Relaxed structures: SnSiC2

The amount of Bi in SnSiC2 was varied, by putting it in place of one Sn atom (site 3 of 3) in cells of 36 and 24 atoms. In each cell the atoms and the lattice relaxed.

Bi substituting for Sn (site 3 of 3) in SnSiC2 (P3m1), 11.1% Bi, spin-polarized, relaxed in PBE (GPAW):
{"group": "P31m", "cell": {"a": 5.809, "c": 16.723}, "sites": [["Bi", "1a", 0, 0, 0.9894], ["C", "1a", 0, 0, 0.3724], ["C", "1a", 0, 0, 0.8386], ["C", "2b", "1/3", "2/3", 0.3722], ["C", "2b", "1/3", "2/3", 0.8543], ["C", "3c", 0, 0.3317, 0.2266], ["C", "3c", 0, 0.3328, 0.5556], ["C", "3c", 0, 0.6549, 0.047], ["C", "3c", 0, 0.6628, 0.7027], ["Si", "3c", 0, 0.3325, 0.3382], ["Si", "3c", 0, 0.3329, 0.6671], ["Si", "3c", 0, 0.6674, 0.8166], ["Sn", "1a", 0, 0, 0.5048], ["Sn", "2b", "1/3", "2/3", 0.5051], ["Sn", "2b", "1/3", "2/3", 0.9902], ["Sn", "3c", 0, 0.6646, 0.1761]]}

Bi substituting for Sn (site 3 of 3) in SnSiC2 (P3m1), 16.7% Bi, spin-polarized, relaxed in PBE (GPAW):
24
Lattice="1.6745 -2.9002 0 1.6745 2.9002 0 0 0 34.5964" pbc="T T T"
C 1.674 -0.967 0.648
Sn 1.674 -0.967 2.81
C 1.674 0.967 3.656
Si 1.674 0.967 5.521
C 0 0 6.091
Sn 0 0 8.309
C 1.674 0.967 9.16
Si 1.674 0.967 11.028
C 1.674 -0.967 11.609
Si 1.674 -0.967 13.556
C 0 0 13.939
Bi 0 0 17.591
C 1.674 -0.967 18.741
Sn 1.674 -0.967 20.889
C 1.674 0.967 21.738
Si 1.674 0.967 23.602
C 0 0 24.173
Sn 0 0 26.391
C 1.674 0.967 27.241
Si 1.674 0.967 29.104
C 1.674 -0.967 29.701
Si 1.674 -0.967 31.603
C 0 0 32.175
Sn 0 0 34.396
